SmNi3Ga2 (P-62m)

The starting structure is Materials Project mp-1219054.

Method
VASP relaxed the atoms and the lattice in PBE, with PBE PAW potentials (Ni_pv, Ga_d, Sm_3), a 520 eV cutoff, Gaussian smearing of 0.1 eV and 4×4×7 k-points along the computed cell's own vectors. The spins are collinear and spin–orbit coupling is left out, so no moment has an orbital part. An atom's moment is the part within a sphere round it, so the atoms' moments needn't add up to the cell's.

Computing times, on virtual CPUs of a shared server
Method | k-points | Work | Runs | Total CPU time
PBE (VASP) | 4×4×7 | 1 cell of 18 atoms, relaxed | 4 | 4.2 h
A total includes any relaxation, mostly from another method's geometry, and further runs for band edges, spin states, other properties or references, whose cells and meshes can differ.

The 4f electrons of Sm are frozen in the core, as in Sm³⁺, so no computed moment includes theirs. By Hund's rules the free ion has 0.71 μB, from spin and orbit together, and a crystal's field can lower that. The PBE formation energy is against the pure elements, each relaxed by the same method, and has no fitted corrections. In a test on known compounds, such values lay typically 0.05 eV per atom from measured enthalpies, and over 0.18 in one case of ten. It doesn't show whether the crystal is stable against other compounds.

Structure
The crystal is hexagonal, P-62m (No. 189), with a = 8.847 Å, c = 4.100 Å. These and the sites are of the conventional cell, and the computed one has 18 atoms.

Element | Site | Position | Spin moment in PBE, without the 4f electrons of Sm (μB)
Ni | 6j | 0.2026, 0.3734, 0 | 0.00
Ni | 3g | 0, 0.2894, 1/2 | 0.00
Ga | 3g | 0, 0.7272, 1/2 | 0.00
Ga | 3f | 0, 0.4763, 0 | 0.00
Sm | 2d | 1/3, 2/3, 1/2 | 0.00
Sm | 1a | 0, 0, 0 | 0.00

Results
Net spin moment of the 18-atom cell, without the 4f electrons of Sm: PBE gives 0.00 μB
Formation energy: PBE gives −0.537 eV/atom
Volume: PBE gives 15.44 Å³ per atom

In PBE the state given has no atom with a moment of 0.1 μB or more, and no gap or one of under 0.1 eV. Its spins started with sizes of 1.5 μB on Ni. The crystal was first relaxed from a start with parallel spins, and two other patterns of signs were then tried at that geometry. Both ended with much the same moments as the first. An order that wasn't tried may lie lower. The relaxation kept the symmetry of the atoms and their starting spins. Any distortions of under 0.02 Å were then averaged out.